Relaxed structures: BVC2

In BVC2, every V atom was replaced by Nb or Ta. Each began in the structure of BVC2, and the atoms and the lattice relaxed within its symmetry.

BNbC2 (R3m), held on the lattice of BVC2, relaxed in PBE:
{"group": "R3m", "cell": {"a": 2.928, "c": 14.515}, "sites": [["B", "3a", 0, 0, 0.3678], ["C", "3a", 0, 0, 0.0196], ["C", "3a", 0, 0, 0.4767], ["Nb", "3a", 0, 0, 0.886]]}
